Relaxed structures: Ti2ZnN

Biaxial strain was applied to Ti2ZnN in the (0001) plane. Positive strain is tensile. The atoms and the rest of the lattice relaxed, so that the only stress is the imposed one.

Ti2ZnN (P63/mmc), relaxed in BEEF-vdW (VASP):
{"group": "P6_3/mmc", "cell": {"a": 3.028, "c": 13.45}, "sites": [["N", "2a", 0, 0, 0], ["Ti", "4f", "1/3", "2/3", 0.5838], ["Zn", "2c", "1/3", "2/3", 0.25]]}

Ti2ZnN (P63/mmc), -1% biaxial strain in the (0001) plane, relaxed in r2SCAN (VASP):
{"group": "P6_3/mmc", "cell": {"a": 2.978, "c": 13.419}, "sites": [["N", "2a", 0, 0, 0], ["Ti", "4f", "1/3", "2/3", 0.5851], ["Zn", "2c", "1/3", "2/3", 0.25]]}

Ti2ZnN (P63/mmc), -1% biaxial strain in the (0001) plane, relaxed in PBEsol (VASP):
{"group": "P6_3/mmc", "cell": {"a": 2.958, "c": 13.328}, "sites": [["N", "2a", 0, 0, 0], ["Ti", "4f", "1/3", "2/3", 0.5847], ["Zn", "2c", "1/3", "2/3", 0.25]]}

Ti2ZnN (P63/mmc), -1% biaxial strain in the (0001) plane, relaxed in BEEF-vdW (VASP):
{"group": "P6_3/mmc", "cell": {"a": 2.998, "c": 13.546}, "sites": [["N", "2a", 0, 0, 0], ["Ti", "4f", "1/3", "2/3", 0.5843], ["Zn", "2c", "1/3", "2/3", 0.25]]}

Ti2ZnN (P63/mmc), +1% biaxial strain in the (0001) plane, relaxed in r2SCAN (VASP):
{"group": "P6_3/mmc", "cell": {"a": 3.039, "c": 13.251}, "sites": [["N", "2a", 0, 0, 0], ["Ti", "4f", "1/3", "2/3", 0.5844], ["Zn", "2c", "1/3", "2/3", 0.25]]}

Ti2ZnN (P63/mmc), +1% biaxial strain in the (0001) plane, relaxed in PBEsol (VASP):
{"group": "P6_3/mmc", "cell": {"a": 3.017, "c": 13.152}, "sites": [["N", "2a", 0, 0, 0], ["Ti", "4f", "1/3", "2/3", 0.5839], ["Zn", "2c", "1/3", "2/3", 0.25]]}

Ti2ZnN (P63/mmc), +1% biaxial strain in the (0001) plane, relaxed in BEEF-vdW (VASP):
{"group": "P6_3/mmc", "cell": {"a": 3.058, "c": 13.378}, "sites": [["N", "2a", 0, 0, 0], ["Ti", "4f", "1/3", "2/3", 0.5834], ["Zn", "2c", "1/3", "2/3", 0.25]]}

Ti2ZnN (P63/mmc), +2% biaxial strain in the (0001) plane, relaxed in r2SCAN (VASP):
{"group": "P6_3/mmc", "cell": {"a": 3.069, "c": 13.186}, "sites": [["N", "2a", 0, 0, 0], ["Ti", "4f", "1/3", "2/3", 0.5842], ["Zn", "2c", "1/3", "2/3", 0.25]]}

Ti2ZnN (P63/mmc), +2% biaxial strain in the (0001) plane, relaxed in PBEsol (VASP):
{"group": "P6_3/mmc", "cell": {"a": 3.047, "c": 13.085}, "sites": [["N", "2a", 0, 0, 0], ["Ti", "4f", "1/3", "2/3", 0.5836], ["Zn", "2c", "1/3", "2/3", 0.25]]}

Ti2ZnN (P63/mmc), +2% biaxial strain in the (0001) plane, relaxed in BEEF-vdW (VASP):
{"group": "P6_3/mmc", "cell": {"a": 3.089, "c": 13.314}, "sites": [["N", "2a", 0, 0, 0], ["Ti", "4f", "1/3", "2/3", 0.5831], ["Zn", "2c", "1/3", "2/3", 0.25]]}

Ti2ZnN (P63/mmc), +2% biaxial strain in the (0001) plane, other dimensions held, relaxed in r2SCAN (VASP):
{"group": "P6_3/mmc", "cell": {"a": 3.069, "c": 13.324}, "sites": [["N", "2a", 0, 0, 0], ["Ti", "4f", "1/3", "2/3", 0.5836], ["Zn", "2c", "1/3", "2/3", 0.25]]}

Ti2ZnN (P63/mmc), +2% biaxial strain in the (0001) plane, other dimensions held, relaxed in PBEsol (VASP):
{"group": "P6_3/mmc", "cell": {"a": 3.047, "c": 13.228}, "sites": [["N", "2a", 0, 0, 0], ["Ti", "4f", "1/3", "2/3", 0.5831], ["Zn", "2c", "1/3", "2/3", 0.25]]}

Ti2ZnN (P63/mmc), +2% biaxial strain in the (0001) plane, other dimensions held, relaxed in BEEF-vdW (VASP):
{"group": "P6_3/mmc", "cell": {"a": 3.089, "c": 13.45}, "sites": [["N", "2a", 0, 0, 0], ["Ti", "4f", "1/3", "2/3", 0.5826], ["Zn", "2c", "1/3", "2/3", 0.25]]}
